Relaxed structures: Sn2S3Se

Sheets with different numbers of (001) layers were taken from layered Sn2S3Se, stacked as in the bulk. Indices refer to the conventional cell of the ordered crystal (Pmc21). On the hexagonal axes of the simpler crystal in which S and Se aren't told apart, (001) is of the type {0001}. Each sheet stands free in vacuum, and its atoms and in-plane lattice relaxed.

Sn2S3Se (Pmc21), relaxed in PBE+D3(BJ) (VASP):
{"group": "Pmc2_1", "cell": {"a": 3.712, "b": 6.419, "c": 11.745}, "sites": [["S", "2a", 0, 0.335, 0.747], ["S", "2b", 0.5, 0.1678, 0.2483], ["S", "2b", 0.5, 0.4984, 0.9978], ["Se", "2a", 0, 0.0016, 0.0113], ["Sn", "2a", 0, 0.3349, 0.374], ["Sn", "2b", 0.5, 0.1686, 0.8717]]}

A sheet of Sn2S3Se (Pmc21), 2 layers, relaxed in PBE+D3(BJ) (VASP):
12
Lattice="3.7081 0 0 0 6.4129 0 0 0 21.9766" pbc="T T F"
S 0 2.141 6.487
S 1.854 5.346 6.496
Sn 1.854 1.081 7.957
Sn 0 4.267 7.968
S 1.854 3.203 9.432
Se 0 0.005 9.596
S 1.854 1.072 12.399
S 0 4.266 12.384
Sn 0 2.146 13.874
Sn 1.854 5.331 13.853
S 1.854 3.215 15.333
Se 0 6.402 15.498
